Relaxed structures: TiWPt2Al4

In TiWPt2Al4, one Al atom in 16 (site 2 of 4) was replaced by Zn, In or Pb. All runs used one cell of 32 atoms, in which the atoms and the lattice relaxed.

TiWPt2Al4 (Pmm2), relaxed in HSE06:
{"group": "Pmm2", "cell": {"a": 3.85, "b": 4.017, "c": 7.811}, "sites": [["Al", "1b", 0, 0.5, 0.2618], ["Al", "1c", 0.5, 0, 0.2625], ["Al", "1c", 0.5, 0, 0.739], ["Al", "1d", 0.5, 0.5, 0.9823], ["Pt", "1b", 0, 0.5, 0.754], ["Pt", "1d", 0.5, 0.5, 0.4872], ["Ti", "1a", 0, 0, 0.0154], ["W", "1a", 0, 0, 0.4976]]}

Zn substituting for Al (site 2 of 4) in TiWPt2Al4 (Pmm2), 1 in 16, relaxed in r2SCAN:
{"group": "Fmm2", "cell": {"a": 8.02, "b": 15.43, "c": 15.649}, "sites": [["Al", "4a", 0, 0, 0.256], ["Al", "4a", 0, 0, 0.4934], ["Al", "4a", 0, 0, 0.7549], ["Al", "8b", 0.25, 0.25, 0.133], ["Al", "8c", 0, 0.2492, 0.7554], ["Al", "8c", 0, 0.2494, 0.9938], ["Al", "8d", 0.25, 0, 0.1334], ["Al", "16e", 0.248, 0.1235, 0.9942], ["Pt", "8b", 0.25, 0.25, 0.3817], ["Pt", "8d", 0.2475, 0, 0.3793], ["Pt", "16e", 0.2497, 0.1252, 0.7474], ["Ti", "8c", 0, 0.1253, 0.6167], ["Ti", "8c", 0, 0.1259, 0.119], ["W", "8c", 0, 0.1234, 0.8765], ["W", "8c", 0, 0.1259, 0.3765], ["Zn", "4a", 0, 0, 0.9992]]}

Zn substituting for Al (site 2 of 4) in TiWPt2Al4 (Pmm2), 1 in 16, relaxed in PBEsol:
{"group": "Fmm2", "cell": {"a": 7.993, "b": 15.387, "c": 15.596}, "sites": [["Al", "4a", 0, 0, 0.2553], ["Al", "4a", 0, 0, 0.4937], ["Al", "4a", 0, 0, 0.7542], ["Al", "8b", 0.25, 0.25, 0.1331], ["Al", "8c", 0, 0.2492, 0.7549], ["Al", "8c", 0, 0.2494, 0.994], ["Al", "8d", 0.2497, 0, 0.1334], ["Al", "16e", 0.2479, 0.1233, 0.9942], ["Pt", "8b", 0.25, 0.25, 0.3813], ["Pt", "8d", 0.2473, 0, 0.3789], ["Pt", "16e", 0.2497, 0.1252, 0.7485], ["Ti", "8c", 0, 0.1252, 0.6166], ["Ti", "8c", 0, 0.1258, 0.1189], ["W", "8c", 0, 0.1232, 0.8762], ["W", "8c", 0, 0.1259, 0.3763], ["Zn", "4a", 0, 0, 0.9988]]}

Zn substituting for Al (site 2 of 4) in TiWPt2Al4 (Pmm2), 1 in 16, relaxed in HSE06:
{"group": "Fmm2", "cell": {"a": 8.025, "b": 15.389, "c": 15.641}, "sites": [["Al", "4a", 0, 0, 0.2562], ["Al", "4a", 0, 0, 0.4932], ["Al", "4a", 0, 0, 0.7555], ["Al", "8b", 0.25, 0.25, 0.1338], ["Al", "8c", 0, 0.2492, 0.7557], ["Al", "8c", 0, 0.2495, 0.993], ["Al", "8d", 0.25, 0, 0.6342], ["Al", "16e", 0.2481, 0.1236, 0.9938], ["Pt", "8b", 0.25, 0.25, 0.3811], ["Pt", "8d", 0.2475, 0, 0.3789], ["Pt", "16e", 0.25, 0.1249, 0.2478], ["Ti", "8c", 0, 0.1256, 0.6165], ["Ti", "8c", 0, 0.1266, 0.119], ["W", "8c", 0, 0.1238, 0.8763], ["W", "8c", 0, 0.1257, 0.3764], ["Zn", "4a", 0, 0, 0.9987]]}

In substituting for Al (site 2 of 4) in TiWPt2Al4 (Pmm2), 1 in 16, relaxed in r2SCAN:
{"group": "Fmm2", "cell": {"a": 8.062, "b": 15.546, "c": 15.696}, "sites": [["Al", "4a", 0, 0, 0.2557], ["Al", "4a", 0, 0, 0.4931], ["Al", "4a", 0, 0, 0.7574], ["Al", "8b", 0.25, 0.25, 0.1334], ["Al", "8c", 0, 0.2491, 0.9938], ["Al", "8c", 0, 0.2499, 0.7545], ["Al", "8d", 0.2454, 0, 0.6363], ["Al", "16e", 0.2469, 0.127, 0.4934], ["In", "4a", 0, 0, 0.9996], ["Pt", "8b", 0.25, 0.25, 0.3819], ["Pt", "8d", 0.2419, 0, 0.3784], ["Pt", "16e", 0.249, 0.1251, 0.7474], ["Ti", "8c", 0, 0.1257, 0.6173], ["Ti", "8c", 0, 0.1281, 0.1206], ["W", "8c", 0, 0.1266, 0.3753], ["W", "8c", 0, 0.1268, 0.8742]]}

In substituting for Al (site 2 of 4) in TiWPt2Al4 (Pmm2), 1 in 16, relaxed in PBEsol:
{"group": "Fmm2", "cell": {"a": 8.039, "b": 15.506, "c": 15.629}, "sites": [["Al", "4a", 0, 0, 0.243], ["Al", "4a", 0, 0, 0.5066], ["Al", "4a", 0, 0, 0.7448], ["Al", "8b", 0.25, 0.25, 0.3665], ["Al", "8c", 0, 0.2491, 0.006], ["Al", "8c", 0, 0.2499, 0.246], ["Al", "8d", 0.2456, 0, 0.3637], ["Al", "16e", 0.2471, 0.1268, 0.5066], ["In", "4a", 0, 0, 0.0006], ["Pt", "8b", 0.25, 0.25, 0.1187], ["Pt", "8d", 0.241, 0, 0.622], ["Pt", "16e", 0.249, 0.1252, 0.2515], ["Ti", "8c", 0, 0.1257, 0.3827], ["Ti", "8c", 0, 0.1279, 0.8795], ["W", "8c", 0, 0.1267, 0.6249], ["W", "8c", 0, 0.1267, 0.126]]}

In substituting for Al (site 2 of 4) in TiWPt2Al4 (Pmm2), 1 in 16, relaxed in HSE06:
{"group": "Fmm2", "cell": {"a": 8.064, "b": 15.49, "c": 15.69}, "sites": [["Al", "4a", 0, 0, 0.2559], ["Al", "4a", 0, 0, 0.4926], ["Al", "4a", 0, 0, 0.7574], ["Al", "8b", 0.25, 0.25, 0.1341], ["Al", "8c", 0, 0.2492, 0.9931], ["Al", "8c", 0, 0.25, 0.7546], ["Al", "8d", 0.2456, 0, 0.6368], ["Al", "16e", 0.2469, 0.127, 0.4931], ["In", "4a", 0, 0, 0.9994], ["Pt", "8b", 0.25, 0.25, 0.3814], ["Pt", "8d", 0.2427, 0, 0.3784], ["Pt", "16e", 0.2492, 0.125, 0.7481], ["Ti", "8c", 0, 0.1257, 0.617], ["Ti", "8c", 0, 0.1284, 0.1203], ["W", "8c", 0, 0.1264, 0.3752], ["W", "8c", 0, 0.1268, 0.8741]]}

Pb substituting for Al (site 2 of 4) in TiWPt2Al4 (Pmm2), 1 in 16, relaxed in r2SCAN:
{"group": "Fmm2", "cell": {"a": 8.088, "b": 15.589, "c": 15.724}, "sites": [["Al", "4a", 0, 0, 0.2547], ["Al", "4a", 0, 0, 0.493], ["Al", "4a", 0, 0, 0.7588], ["Al", "8b", 0.25, 0.25, 0.1336], ["Al", "8c", 0, 0.2486, 0.9941], ["Al", "8c", 0, 0.2498, 0.7541], ["Al", "8d", 0.2409, 0, 0.6386], ["Al", "16e", 0.2427, 0.1291, 0.493], ["Pb", "4a", 0, 0, 0.0001], ["Pt", "8b", 0.25, 0.25, 0.3821], ["Pt", "8d", 0.2356, 0, 0.3768], ["Pt", "16e", 0.2476, 0.1256, 0.7474], ["Ti", "8c", 0, 0.126, 0.6172], ["Ti", "8c", 0, 0.1274, 0.1204], ["W", "8c", 0, 0.1271, 0.8747], ["W", "8c", 0, 0.1273, 0.3744]]}

Pb substituting for Al (site 2 of 4) in TiWPt2Al4 (Pmm2), 1 in 16, relaxed in PBEsol:
{"group": "Fmm2", "cell": {"a": 8.072, "b": 15.538, "c": 15.653}, "sites": [["Al", "4a", 0, 0, 0.2417], ["Al", "4a", 0, 0, 0.5067], ["Al", "4a", 0, 0, 0.7458], ["Al", "8b", 0.25, 0.25, 0.3662], ["Al", "8c", 0, 0.2484, 0.0059], ["Al", "8c", 0, 0.2495, 0.2463], ["Al", "8d", 0.2409, 0, 0.3616], ["Al", "16e", 0.2427, 0.1288, 0.5071], ["Pb", "4a", 0, 0, 0.9999], ["Pt", "8b", 0.25, 0.25, 0.1187], ["Pt", "8d", 0.2345, 0, 0.6233], ["Pt", "16e", 0.2472, 0.1256, 0.2515], ["Ti", "8c", 0, 0.1262, 0.3829], ["Ti", "8c", 0, 0.1275, 0.8794], ["W", "8c", 0, 0.1267, 0.1254], ["W", "8c", 0, 0.1275, 0.6261]]}

Pb substituting for Al (site 2 of 4) in TiWPt2Al4 (Pmm2), 1 in 16, relaxed in HSE06:
{"group": "Fmm2", "cell": {"a": 8.086, "b": 15.529, "c": 15.718}, "sites": [["Al", "4a", 0, 0, 0.2547], ["Al", "4a", 0, 0, 0.4924], ["Al", "4a", 0, 0, 0.7586], ["Al", "8b", 0.25, 0.25, 0.1343], ["Al", "8c", 0, 0.2487, 0.9937], ["Al", "8c", 0, 0.2497, 0.254], ["Al", "8d", 0.2412, 0, 0.639], ["Al", "16e", 0.2427, 0.1289, 0.4929], ["Pb", "4a", 0, 0, 0.9991], ["Pt", "8b", 0.25, 0.25, 0.3821], ["Pt", "8d", 0.237, 0, 0.3769], ["Pt", "16e", 0.2478, 0.1256, 0.7481], ["Ti", "8c", 0, 0.1259, 0.617], ["Ti", "8c", 0, 0.1272, 0.1198], ["W", "8c", 0, 0.1272, 0.3744], ["W", "8c", 0, 0.1274, 0.8744]]}
